Relaxed structures: GeBi3SbTe7

The amount of As in GeBi3SbTe7 was varied, by putting it in place of one Te atom (site 7 of 7) in cells of 36 and 12 atoms. In each cell the atoms and the lattice relaxed.

GeBi3SbTe7 (P3m1), relaxed in LDA (GPAW):
{"group": "P3m1", "cell": {"a": 4.285, "c": 23.156}, "sites": [["Bi", "1b", "1/3", "2/3", 0.1546], ["Bi", "1b", "1/3", "2/3", 0.4142], ["Bi", "1c", "2/3", "1/3", 0.5888], ["Ge", "1a", 0, 0, 0.9968], ["Sb", "1c", "2/3", "1/3", 0.8444], ["Te", "1a", 0, 0, 0.2302], ["Te", "1a", 0, 0, 0.5016], ["Te", "1a", 0, 0, 0.7723], ["Te", "1b", "1/3", "2/3", 0.6646], ["Te", "1b", "1/3", "2/3", 0.9275], ["Te", "1c", "2/3", "1/3", 0.0664], ["Te", "1c", "2/3", "1/3", 0.3386]]}

As substituting for Te (site 7 of 7) in GeBi3SbTe7 (P3m1), 4.76% As, relaxed in r2SCAN+rVV10 (VASP):
{"group": "P31m", "cell": {"a": 7.488, "c": 23.879}, "sites": [["As", "1a", 0, 0, 0.3398], ["Bi", "1a", 0, 0, 0.579], ["Bi", "1a", 0, 0, 0.8466], ["Bi", "2b", "1/3", "2/3", 0.5831], ["Bi", "2b", "1/3", "2/3", 0.8469], ["Bi", "3c", 0, 0.3113, 0.4063], ["Ge", "3c", 0, 0.6652, 0.0051], ["Sb", "3c", 0, 0.3334, 0.1579], ["Te", "1a", 0, 0, 0.0743], ["Te", "2b", "1/3", "2/3", 0.0735], ["Te", "2b", "1/3", "2/3", 0.3368], ["Te", "3c", 0, 0.3323, 0.6564], ["Te", "3c", 0, 0.3334, 0.9356], ["Te", "3c", 0, 0.6656, 0.4971], ["Te", "3c", 0, 0.6665, 0.7731], ["Te", "3c", 0, 0.6707, 0.2283]]}

As substituting for Te (site 7 of 7) in GeBi3SbTe7 (P3m1), 4.76% As, relaxed in rev-vdW-DF2 (VASP):
{"group": "P31m", "cell": {"a": 7.522, "c": 23.675}, "sites": [["As", "1a", 0, 0, 0.3364], ["Bi", "1a", 0, 0, 0.5803], ["Bi", "1a", 0, 0, 0.8445], ["Bi", "2b", "1/3", "2/3", 0.5842], ["Bi", "2b", "1/3", "2/3", 0.8446], ["Bi", "3c", 0, 0.3112, 0.4057], ["Ge", "3c", 0, 0.6662, 0.0047], ["Sb", "3c", 0, 0.3343, 0.1598], ["Te", "1a", 0, 0, 0.0754], ["Te", "2b", "1/3", "2/3", 0.0744], ["Te", "2b", "1/3", "2/3", 0.3352], ["Te", "3c", 0, 0.3319, 0.6592], ["Te", "3c", 0, 0.3336, 0.9344], ["Te", "3c", 0, 0.6644, 0.4972], ["Te", "3c", 0, 0.6665, 0.7693], ["Te", "3c", 0, 0.6718, 0.2317]]}

As substituting for Te (site 7 of 7) in GeBi3SbTe7 (P3m1), 4.76% As, relaxed in LDA (GPAW):
{"group": "P31m", "cell": {"a": 7.368, "c": 23.042}, "sites": [["As", "1a", 0, 0, 0.334], ["Bi", "1a", 0, 0, 0.5812], ["Bi", "1a", 0, 0, 0.8442], ["Bi", "2b", "1/3", "2/3", 0.5846], ["Bi", "2b", "1/3", "2/3", 0.8442], ["Bi", "3c", 0, 0.3117, 0.4051], ["Ge", "3c", 0, 0.6667, 0.0048], ["Sb", "3c", 0, 0.3349, 0.1603], ["Te", "1a", 0, 0, 0.0754], ["Te", "2b", "1/3", "2/3", 0.0744], ["Te", "2b", "1/3", "2/3", 0.3331], ["Te", "3c", 0, 0.3317, 0.6614], ["Te", "3c", 0, 0.3336, 0.9348], ["Te", "3c", 0, 0.6635, 0.497], ["Te", "3c", 0, 0.6666, 0.7673], ["Te", "3c", 0, 0.6727, 0.2334]]}

As substituting for Te (site 7 of 7) in GeBi3SbTe7 (P3m1), 14.3% As, relaxed in r2SCAN+rVV10 (VASP):
12
Lattice="-2.1357 -3.6991 0 4.2714 0 0 0 0 23.6243" pbc="T T T"
Te 0 -2.466 1.463
Bi 2.136 -1.233 3.621
Te 0 0 5.404
Te 0 -2.466 8.157
Bi 2.136 -1.233 10.004
Te 0 0 11.988
Bi 0 -2.466 14.313
As 2.136 -1.233 15.742
Te 0 0 17.999
Sb 0 -2.466 19.704
Te 2.136 -1.233 21.751
Ge 0 0 23.413

As substituting for Te (site 7 of 7) in GeBi3SbTe7 (P3m1), 14.3% As, relaxed in rev-vdW-DF2 (VASP):
12
Lattice="-2.1475 -3.7196 0 4.295 0 0 0 0 23.4459" pbc="T T T"
Te 0 -2.48 1.497
Bi 2.147 -1.24 3.658
Te 0 0 5.462
Te 0 -2.48 8.014
Bi 2.147 -1.24 9.89
Te 0 0 11.867
Bi 0 -2.48 14.185
As 2.147 -1.24 15.642
Te 0 0 17.81
Sb 0 -2.48 19.532
Te 2.147 -1.24 21.581
Ge 0 0 23.26

As substituting for Te (site 7 of 7) in GeBi3SbTe7 (P3m1), 14.3% As, relaxed in LDA (GPAW):
12
Lattice="-2.1032 -3.6429 0 4.2065 0 0 0 0 22.8568" pbc="T T T"
Te 0 -2.429 1.452
Bi 2.103 -1.214 3.571
Te 0 0 5.364
Te 0 -2.429 7.772
Bi 2.103 -1.214 9.635
Te 0 0 11.58
Bi 0 -2.429 13.828
As 2.103 -1.214 15.281
Te 0 0 17.333
Sb 0 -2.429 19.035
Te 2.103 -1.214 21.044
Ge 0 0 22.675
